Relaxed structures: Pt2SSe3

The S and Se atoms of Pt2SSe3 were arranged in different patterns on the sites that they share. All patterns used one cell of 12 atoms with 8 of these sites, and the atoms and the lattice relaxed.

Pt2SSe3 (Pm), relaxed in optB88-vdW (CP2K) (doubtful: it relaxed to a cell whose proportions differ from the given one's by over 8%):
{"group": "Pm", "cell": {"a": 5.264, "b": 3.743, "c": 6.484, "beta": 90.17}, "sites": [["Pt", "1a", 0.9934, 0, 0.4958], ["Pt", "1b", 0.9977, 0.5, 0.0043], ["S", "1b", 0.7685, 0.5, 0.3306], ["Se", "1a", 0.2583, 0, 0.1675], ["Se", "1a", 0.74, 0, 0.8347], ["Se", "1b", 0.2422, 0.5, 0.6671]]}

Pt2SSe3 (P1), relaxed in PBE+D3(BJ) (VASP):
12
Lattice="-4.7993 3.7256 0.0048 4.7945 3.7192 -0.0044 -0.01 3.7221 -6.4458" pbc="T T T"
Pt 0.01 5.606 -6.444
Pt 0.017 9.281 -6.416
Se 3.514 7.437 -5.355
S -1.146 7.45 -5.359
Se -3.446 5.592 -4.283
Se 1.28 5.578 -4.28
Pt 0.025 3.698 -3.194
Pt 0.012 7.468 -3.221
Se -1.278 5.579 -2.128
S 3.656 5.586 -2.14
Se -3.512 3.72 -1.053
Se 1.355 3.728 -1.065

Pt2SSe3 (P1), relaxed in optB88-vdW (CP2K) (doubtful: it relaxed to a cell whose proportions differ from the given one's by over 8%):
12
Lattice="-5.2668 3.7443 0.0053 5.2647 3.7421 -0.0033 -0.0098 3.7415 -6.4836" pbc="T T T"
Pt 0.017 5.635 -6.481
Pt 0.022 9.333 -6.454
S -1.174 7.491 -5.389
Se 3.94 7.478 -5.386
Se -3.868 5.622 -4.308
Se 1.329 5.607 -4.304
Pt 0.028 3.719 -3.213
Pt 0.02 7.508 -3.238
S 4.097 5.619 -2.151
Se -1.32 5.609 -2.14
Se -3.931 3.738 -1.058
Se 1.403 3.75 -1.071

Pt2SSe3 (C2/m), relaxed in PBE+D3(BJ) (VASP):
{"group": "C2/m", "cell": {"a": 9.673, "b": 7.433, "c": 8.038, "beta": 126.76}, "sites": [["Pt", "2c", 0, 0, 0.5], ["Pt", "2d", 0, 0.5, 0.5], ["Pt", "4e", 0.25, 0.25, 0], ["S", "4i", 0.2205, 0, 0.1674], ["Se", "4i", 0.1988, 0.5, 0.1697], ["Se", "8j", 0.054, 0.2487, 0.3337]]}

Pt2SSe3 (C2/m), relaxed in optB88-vdW (CP2K) (doubtful: it relaxed to a cell whose proportions differ from the given one's by over 8%):
{"group": "C2/m", "cell": {"a": 10.621, "b": 7.474, "c": 8.356, "beta": 129.19}, "sites": [["Pt", "2a", 0, 0, 0], ["Pt", "2b", 0, 0.5, 0], ["Pt", "4f", 0.25, 0.25, 0.5], ["S", "4i", 0.2269, 0, 0.6674], ["Se", "4i", 0.2067, 0.5, 0.6696], ["Se", "8j", 0.0455, 0.2484, 0.8333]]}

Pt2SSe3 (P-1), relaxed in PBE+D3(BJ) (VASP):
{"group": "P-1", "cell": {"a": 6.069, "b": 6.089, "c": 7.441, "alpha": 107.86, "beta": 107.79, "gamma": 104.49}, "sites": [["Pt", "2i", 0.2444, 0.744, 0.2438], ["Pt", "2i", 0.2459, 0.7493, 0.7525], ["S", "2i", 0.0393, 0.2947, 0.0833], ["Se", "2i", 0.0543, 0.2807, 0.5832], ["Se", "2i", 0.4453, 0.2199, 0.9178], ["Se", "2i", 0.454, 0.2128, 0.4153]]}

Pt2SSe3 (P-1), relaxed in optB88-vdW (CP2K) (doubtful: it relaxed to a cell whose proportions differ from the given one's by over 8%):
{"group": "P-1", "cell": {"a": 6.466, "b": 6.485, "c": 7.483, "alpha": 106.81, "beta": 106.75, "gamma": 109.4}, "sites": [["Pt", "2i", 0.2447, 0.7439, 0.2441], ["Pt", "2i", 0.2464, 0.7491, 0.7523], ["S", "2i", 0.0311, 0.3022, 0.0831], ["Se", "2i", 0.0464, 0.2893, 0.5835], ["Se", "2i", 0.4533, 0.2117, 0.918], ["Se", "2i", 0.4611, 0.2052, 0.4151]]}
